Computed properties of Ge5SSe2Te2 (Imm2)

The starting structure is that of GeSe (Fm-3m), with 2/5 of the Se replaced by Te and 1/5 of the Se replaced by S in one ordered arrangement.

How was it computed?
Structure relaxed by PBEsol in the program VASP. Relaxed separately: the machine-learned potential PET-MAD-S 1.6.

Computing times, on virtual CPUs of a shared server
Method | k-points | One run
PBEsol (VASP) | 8×8×8 | 3.5 min on 8 CPUs
TPSS (VASP) | 8×8×8 | 8 min on 4 CPUs
PET-MAD-S 1.6 | n/a | under 1 s on 1 CPU
One run is the wall time to compute the 10-atom cell from scratch, at fixed geometry with those k-points, plus any analysis of its bands, orbitals and charges, which differs between methods.

A machine-learned potential finds that this structure, once disturbed, distorts and gains at least 21 meV per atom. The formation energy's elemental references include the S8 molecule.

Where are the atoms?
Orthorhombic, Imm2 (No. 44), with a = 3.972 Å, b = 5.702 Å, c = 20.489 Å
S 2b (1/2, 0, 0.3086)
Ge 2a (0, 0, 0.9974), 2a (0, 0, 0.5901), 2a (0, 0, 0.2057), 2a (0, 0, 0.7895), 2a (0, 0, 0.3865)
Se 2b (0, 1/2, 0.0046), 2b (0, 1/2, 0.2049)
Te 2b (1/2, 0, 0.1103), 2b (0, 1/2, 0.4025)

What is known of its stability?
At 0 K, PET-MAD-S 1.6 finds it unstable, with imaginary vibration at the zone centre (down to 109i cm⁻¹).

What does the calculation predict?
Property | PBEsol | PET-MAD-S 1.6
Formation energy (eV/atom) | −0.153 | −0.082
Volume per atom (Å³) | 23.20 | 24.72

It has no band gap in PBEsol. Local-orbital revPBE in the program SIESTA disagrees on the band gap, giving 0.30 eV.